Relaxed structures: Cu3Sn

Biaxial strain was applied to Cu3Sn in the (001) plane. Positive strain is tensile. The atoms and the rest of the lattice relaxed, so that the only stress is the imposed one.

Cu3Sn (Pmmn), -1.5% biaxial strain in the (001) plane, relaxed in LDA (VASP):
{"group": "Pmmn", "origin": 2, "cell": {"a": 4.145, "b": 5.306, "c": 4.838}, "sites": [["Cu", "2b", 0.25, 0.75, 0.2912], ["Cu", "4e", 0.25, 0.004, 0.8492], ["Sn", "2a", 0.25, 0.25, 0.3503]]}

Cu3Sn (Pmmn), -0.75% biaxial strain in the (001) plane, relaxed in LDA (VASP):
{"group": "Pmmn", "origin": 2, "cell": {"a": 4.177, "b": 5.346, "c": 4.786}, "sites": [["Cu", "2b", 0.25, 0.75, 0.2936], ["Cu", "4e", 0.25, 0.004, 0.8476], ["Sn", "2a", 0.25, 0.25, 0.3475]]}

Cu3Sn (Pmmn), +0.75% biaxial strain in the (001) plane, relaxed in LDA (VASP):
{"group": "Pmmn", "origin": 2, "cell": {"a": 4.24, "b": 5.427, "c": 4.685}, "sites": [["Cu", "2b", 0.25, 0.75, 0.2991], ["Cu", "4e", 0.25, 0.003, 0.8443], ["Sn", "2a", 0.25, 0.25, 0.3421]]}

Cu3Sn (Pmmn), +1.5% biaxial strain in the (001) plane, relaxed in LDA (VASP):
{"group": "Pmmn", "origin": 2, "cell": {"a": 4.271, "b": 5.467, "c": 4.636}, "sites": [["Cu", "2b", 0.25, 0.75, 0.3016], ["Cu", "4e", 0.25, 0.0021, 0.8426], ["Sn", "2a", 0.25, 0.25, 0.3396]]}

Cu3Sn (Pmmn), +1.5% biaxial strain in the (001) plane, other dimensions held, relaxed in LDA (VASP):
{"group": "Pmmn", "origin": 2, "cell": {"a": 4.271, "b": 5.467, "c": 4.734}, "sites": [["Cu", "2b", 0.25, 0.75, 0.2961], ["Cu", "4e", 0.25, 0.0037, 0.8454], ["Sn", "2a", 0.25, 0.25, 0.3431]]}
